Computed properties of InAl4P5 (I-4m2)

The starting structure is that of AlP (F-43m), with 1/5 of the Al replaced by In in one ordered arrangement.

Method
Structure relaxed by r2SCAN in our DFT code. Relaxed separately: the hybrid HSE06 (our DFT code) and PBEsol (our DFT code).

Computing times, on virtual CPUs of a shared Intel Xeon server
Method | k-points | One run
r2SCAN (our DFT code) | 7×7×7 | 2.5 min on 1 CPU
PBEsol (our DFT code) | 7×7×7 | 76 s on 1 CPU
r2SCAN+D3(BJ) (our DFT code) | 7×7×7 | 76 s on 1 CPU
DD-r2SCANH (VASP) | 4×4×4 | not given
HSE06 (our DFT code) | 4×4×4 | 2 min on 2 CPUs
One run is the wall time to compute the 10-atom cell from scratch, at fixed geometry with those k-points, plus any analysis of its bands, orbitals and charges, which differs between methods. One run of DD-r2SCANH (VASP) leaves out the run for its permittivity. Semilocal runs correct the energies, forces and stresses of HSE06 (our DFT code) for a coarse k-mesh, and a single run's time leaves them out.

The formation energy's elemental references include orthorhombic P. The hardness isn't simulated, but is estimated as 0.151 times the shear modulus, by Teter's empirical rule. In tests on known covalent crystals, that was typically within 20% of the measured hardness, and at times 50% off. It leaves out the hardening of real samples by alloying, dopants and other defects. The HSE06 k-mesh is coarse, which can put its gap about 0.05 eV off.

Structure
data_InAl4P5
_symmetry_space_group_name_H-M 'I-4m2'
_symmetry_Int_Tables_number 119
_cell_length_a 3.93
_cell_length_b 3.93
_cell_length_c 27.838
_cell_angle_alpha 90
_cell_angle_beta 90
_cell_angle_gamma 90
loop_
_atom_site_label
_atom_site_fract_x
_atom_site_fract_y
_atom_site_fract_z
Al1 0 0 0.1045
Al2 0 0 0.2985
P1 0.5 0 0.0568
P2 0 0.5 0.153
P3 0.5 0 0.25
In1 0 0 0.5

Al has 4 P at 2.37 to 2.38 Å; In has 4 P at 2.52 Å.

Properties
Property | r2SCAN | HSE06 | PBEsol
Band gap (eV) | 1.85 | 2.21 | 1.40
Formation energy (eV/atom) | −0.663 | −0.645 | −0.496
Volume per atom (Å³) | 21.50 | 21.46 | 21.36
Mean static permittivity | 10.0 | n/a | 11.1
Bulk modulus (GPa) | n/a | 86 | 83
Vickers hardness estimate (GPa) | n/a | 7.1 | 6.4

In r2SCAN the gap is nearly direct; the valence edge is mainly P p; the conduction edge is mainly Al p and P s.

Stability
At 0 K, r2SCAN finds no imaginary vibration at the zone centre.